Relaxed structures: Mg3Hf3Zr

One point defect at a time was put into Mg3Hf3Zr: Zr-on-Mg antisite; Zr vacancy; Hf vacancy. The perfect cell has 28 atoms. Its lattice was held, and the atoms relaxed.

A neutral Zr-on-Mg antisite in Mg3Hf3Zr (P63/m), 28-atom cell, relaxed in r2SCAN:
28
Lattice="8.4885 0 0 -4.2442 7.3512 0 0 0 9.9346" pbc="T T T"
Hf 4.885 0.711 1.242
Zr -0.681 1.937 1.242
Hf 2.461 2.747 1.242
Hf 5.458 3.871 1.242
Zr -0.061 4.897 1.242
Mg 3.007 5.963 1.242
Mg -2.447 7.062 1.242
Mg 6.693 0.334 3.723
Mg 1.206 1.399 3.726
Zr 4.281 2.432 3.726
Hf 1.78 4.549 3.729
Mg 4.85 5.601 3.727
Hf -0.6 6.627 3.748
Hf -1.188 3.507 3.776
Hf 4.887 0.732 6.209
Mg -0.593 1.705 6.209
Hf 2.444 2.753 6.209
Hf 5.407 3.818 6.209
Zr 0.01 4.894 6.209
Mg 3.028 5.937 6.209
Mg -2.429 6.994 6.209
Hf -1.188 3.507 8.642
Mg 6.693 0.334 8.695
Mg 1.206 1.399 8.693
Zr 4.281 2.432 8.692
Hf 1.78 4.549 8.69
Mg 4.85 5.601 8.691
Hf -0.6 6.627 8.67

A neutral Zr-on-Mg antisite in Mg3Hf3Zr (P63/m), 28-atom cell, relaxed in PBEsol:
28
Lattice="8.4042 0 0 -4.2021 7.2783 0 0 0 9.8646" pbc="T T T"
Hf 4.822 0.713 1.233
Zr -0.675 1.929 1.233
Hf 2.438 2.736 1.233
Hf 5.4 3.819 1.233
Zr -0.057 4.856 1.233
Mg 2.975 5.909 1.233
Mg -2.424 6.988 1.233
Mg 6.623 0.335 3.694
Mg 1.201 1.383 3.697
Zr 4.235 2.405 3.7
Hf -1.18 3.478 3.744
Hf 1.757 4.491 3.703
Mg 4.799 5.536 3.703
Hf -0.579 6.553 3.719
Hf 4.824 0.724 6.165
Mg -0.583 1.7 6.165
Hf 2.432 2.738 6.165
Hf 5.361 3.767 6.165
Zr 0.01 4.851 6.165
Mg 2.995 5.878 6.165
Mg -2.4 6.922 6.165
Mg 6.623 0.335 8.636
Mg 1.201 1.383 8.634
Zr 4.235 2.405 8.63
Hf -1.18 3.478 8.587
Hf 1.757 4.491 8.628
Mg 4.799 5.536 8.628
Hf -0.579 6.553 8.611

A neutral Zr vacancy in Mg3Hf3Zr (P63/m), 28-atom cell, relaxed in r2SCAN:
{"group": "P-6", "cell": {"a": 8.488, "c": 9.935}, "sites": [["Hf", "3j", 0.1414, 0.6941, 0], ["Hf", "3k", 0.1427, 0.7104, 0.5], ["Hf", "6l", 0.0524, 0.2361, 0.2486], ["Mg", "3j", 0.4202, 0.1467, 0], ["Mg", "3k", 0.4268, 0.141, 0.5], ["Mg", "6l", 0.4765, 0.3792, 0.2513], ["Zr", "1b", 0, 0, 0.5], ["Zr", "2h", "1/3", "2/3", 0.2513]]}

A neutral Zr vacancy in Mg3Hf3Zr (P63/m), 28-atom cell, relaxed in PBEsol:
{"group": "P-6", "cell": {"a": 8.404, "c": 9.865}, "sites": [["Hf", "3j", 0.144, 0.6986, 0], ["Hf", "3k", 0.1444, 0.7114, 0.5], ["Hf", "6l", 0.0536, 0.2354, 0.249], ["Mg", "3j", 0.4164, 0.1442, 0], ["Mg", "3k", 0.4257, 0.141, 0.5], ["Mg", "6l", 0.4766, 0.3803, 0.2509], ["Zr", "1b", 0, 0, 0.5], ["Zr", "2h", "1/3", "2/3", 0.2508]]}

A neutral Hf vacancy in Mg3Hf3Zr (P63/m), 28-atom cell, relaxed in r2SCAN:
27
Lattice="8.4885 0 0 -4.2442 7.3512 0 0 0 9.9346" pbc="T T T"
Hf 4.928 0.576 1.242
Mg -0.636 1.752 1.242
Hf 5.62 3.883 1.242
Zr 0.047 4.799 1.242
Mg 3.129 5.859 1.242
Mg -2.288 7.084 1.242
Zr 4.151 2.451 3.586
Mg 6.66 0.364 3.735
Mg 1.194 1.44 3.699
Mg 4.841 5.62 3.718
Hf -0.607 6.608 3.746
Hf -1.213 3.501 3.758
Hf 1.73 4.587 3.821
Hf 4.859 0.799 6.209
Mg -0.59 1.746 6.209
Hf 2.483 2.755 6.209
Hf 5.357 3.822 6.209
Zr -0.04 4.892 6.209
Mg 3.022 6.003 6.209
Mg -2.439 7.014 6.209
Hf 1.73 4.587 8.597
Mg 6.66 0.364 8.683
Mg 1.194 1.44 8.719
Hf -1.213 3.501 8.66
Mg 4.841 5.62 8.7
Hf -0.607 6.608 8.672
Zr 4.151 2.451 8.832

A neutral Hf vacancy in Mg3Hf3Zr (P63/m), 28-atom cell, relaxed in PBEsol:
27
Lattice="8.4042 0 0 -4.2021 7.2783 0 0 0 9.8646" pbc="T T T"
Hf 4.856 0.584 1.233
Mg -0.612 1.729 1.233
Hf 5.56 3.805 1.233
Zr 0.018 4.77 1.233
Mg 3.072 5.763 1.233
Mg -2.288 6.99 1.233
Zr 4.13 2.44 3.584
Mg 6.591 0.362 3.703
Mg 1.202 1.431 3.659
Hf -1.207 3.48 3.73
Mg 4.792 5.56 3.687
Hf -0.59 6.555 3.723
Hf 1.695 4.532 3.774
Hf 4.803 0.8 6.165
Mg -0.578 1.734 6.165
Hf 2.465 2.747 6.165
Hf 5.327 3.779 6.165
Zr -0.024 4.846 6.165
Mg 2.983 5.93 6.165
Mg -2.409 6.943 6.165
Mg 6.591 0.362 8.628
Hf -1.207 3.48 8.601
Hf 1.695 4.532 8.557
Mg 4.792 5.56 8.644
Hf -0.59 6.555 8.608
Mg 1.202 1.431 8.672
Zr 4.13 2.44 8.747
